Monoclinic Sr2CrAs2O9 from first principles

The starting structure is that of Ca2AlP2O9 (P21/m), with Al replaced by Cr, P replaced by As, and Ca replaced by Sr.

VASP relaxed the atoms and the lattice in PBE+U, with PBE PAW potentials (O, Cr_pv, As, Sr_sv), a 520 eV cutoff, Gaussian smearing of 0.05 eV, U = 3.7 eV on Cr d and 3×4×3 k-points along the computed cell's own vectors. r2SCAN was run once at that geometry, with no U, from the same starting spins. Its potential for Cr has the 3p shell in the core. The spins are collinear and spin–orbit coupling is left out, so no moment has an orbital part. An atom's moment is the part within a sphere round it, so the atoms' moments needn't add up to the cell's. In a test, such moments on V to Ni lay typically 0.2 to 0.4 μB from measured ordered moments. In a test, a search of spin orders like the one below ended with antiparallel spins for three in four known antiferromagnets, and with parallel ones for seven in eight ferromagnets.

Computing times, on virtual CPUs of a shared server
Method | k-points | Work | Runs | Total CPU time
PBE+U (VASP) | 3×4×3 | 1 cell of 28 atoms, relaxed | 3 | 2.5 h
r2SCAN (VASP) | 3×4×3 | 1 cell of 28 atoms, fixed geometry | 1 | 99 min
A total includes any relaxation, mostly from another method's geometry, and further runs for band edges, spin states, other properties or references, whose cells and meshes can differ.

The PBE+U formation energy is against the pure elements, each relaxed by the same method but with no U on Cr. It includes the fitted corrections of Wang et al. (2021) that the Materials Project uses: −0.687 eV for each O and −1.999 eV for each Cr. In a test on known compounds, such values lay typically 0.05 eV per atom from measured enthalpies, and over 0.18 in one case of ten. It doesn't show whether the crystal is stable against other compounds.

The crystal is monoclinic (P21/m). Its 28-atom cell in POSCAR format:
Sr2CrAs2O9
1.0
8.3716 0 -0.1042
0 5.8477 0
-3.6643 0 8.2808
O Cr As Sr
18 2 4 4
Direct
0.4428 0.5048 0.1912
0.5572 0.0048 0.8088
0.5572 0.4952 0.8088
0.4428 0.9952 0.1912
0.2957 0.25 0.5527
0.7043 0.75 0.4473
0.6525 0.25 0.5962
0.3475 0.75 0.4038
0.0188 0.0148 0.6817
0.9812 0.5148 0.3183
0.9812 0.9852 0.3183
0.0188 0.4852 0.6817
0.0124 0.25 0.9513
0.9876 0.75 0.0487
0.3234 0.25 0.8989
0.6766 0.75 0.1011
0.6447 0.25 0.0908
0.3553 0.75 0.9092
0.5 0.5 0
0.5 0 0
0.086 0.25 0.8052
0.914 0.75 0.1948
0.5105 0.25 0.6845
0.4895 0.75 0.3155
0.8119 0.75 0.7559
0.1881 0.25 0.2441
0.1992 0.75 0.5895
0.8008 0.25 0.4105

Spin moments in μB, in the same order of atoms:
PBE+U: −0.04 −0.04 −0.04 −0.04 0.00 0.00 −0.01 −0.01 0.00 0.00 0.00 0.00 0.00 0.00 0.00 0.00 −0.14 −0.14 2.21 2.21 0.00 0.00 0.01 0.01 0.00 0.00 0.00 0.00
r2SCAN: −0.03 −0.03 −0.03 −0.03 0.00 0.00 −0.01 −0.01 0.00 0.00 0.00 0.00 0.00 0.00 0.02 0.02 −0.14 −0.14 2.16 2.16 0.00 0.00 0.01 0.01 0.00 0.00 0.00 0.00

Property | Method and value
Net spin moment of the 28-atom cell | PBE+U gives 4.00 μB, r2SCAN gives 3.99 μB
Formation energy | PBE+U gives −2.405 eV/atom
Volume | PBE+U gives 14.40 Å³ per atom

In PBE+U the state given has parallel spins, and a gap at the computed k-points. Its spins started with sizes of 4 μB on Cr. The crystal was first relaxed from a start with parallel spins, and one other pattern of signs was then tried at that geometry. The first state is the one given. The other had antiparallel spins that cancel, and lay 41 meV per atom of Cr above it. An order that wasn't tried may lie lower. The relaxation kept the symmetry of the atoms and their starting spins. Any distortions of under 0.02 Å were then averaged out.